Ca6NiAu7 (R-3)

The starting structure is that of Ca3Au4 (R-3), with the Au on one of its sites replaced by Ni.

VASP relaxed the atoms and the lattice in PBE, with PBE PAW potentials (Ca_pv, Ni_pv, Au), a 520 eV cutoff, Gaussian smearing of 0.1 eV and 5×5×5 k-points along the computed cell's own vectors. The spins are collinear and spin–orbit coupling is left out, so no moment has an orbital part. An atom's moment is the part within a sphere round it, so the atoms' moments needn't add up to the cell's.

Computing times, on virtual CPUs of a shared server
Method | k-points | Work | Runs | Total CPU time
PBE (VASP) | 5×5×5 | 1 cell of 14 atoms, relaxed | 6 | 14 h
A total includes any relaxation, mostly from another method's geometry, and further runs for band edges, spin states, other properties or references, whose cells and meshes can differ.

The PBE formation energy is against the pure elements, each relaxed by the same method, and has no fitted corrections. In a test on known compounds, such values lay typically 0.05 eV per atom from measured enthalpies, and over 0.18 in one case of ten. It doesn't show whether the crystal is stable against other compounds.

The crystal is trigonal, R-3 (No. 148, hexagonal axes), with a = 13.828 Å, c = 5.839 Å. These and the sites are of the conventional cell, and the computed one has 14 atoms.

Element | Site | Position | Spin moment in PBE (μB)
Ca | 18f | 0.1596, 0.2051, 0.2296 | 0.00
Ni | 3a | 0, 0, 0 | 0.00
Au | 18f | 0.2778, 0.0558, 0.2791 | 0.00
Au | 3b | 0, 0, 1/2 | 0.00

Net spin moment of the 14-atom cell: PBE gives 0.00 μB
Formation energy: PBE gives −0.699 eV/atom
Volume: PBE gives 23.02 Å³ per atom

In PBE the state given has no atom with a moment of 0.1 μB or more, and no gap or one of under 0.1 eV. Its spins started with sizes of 1.5 μB on Ni. The crystal was first relaxed from a start with parallel spins, and two other patterns of signs were then tried at that geometry. Both ended with much the same moments as the first. An order that wasn't tried may lie lower. The relaxation kept the symmetry of the atoms and their starting spins. Any distortions of under 0.02 Å were then averaged out.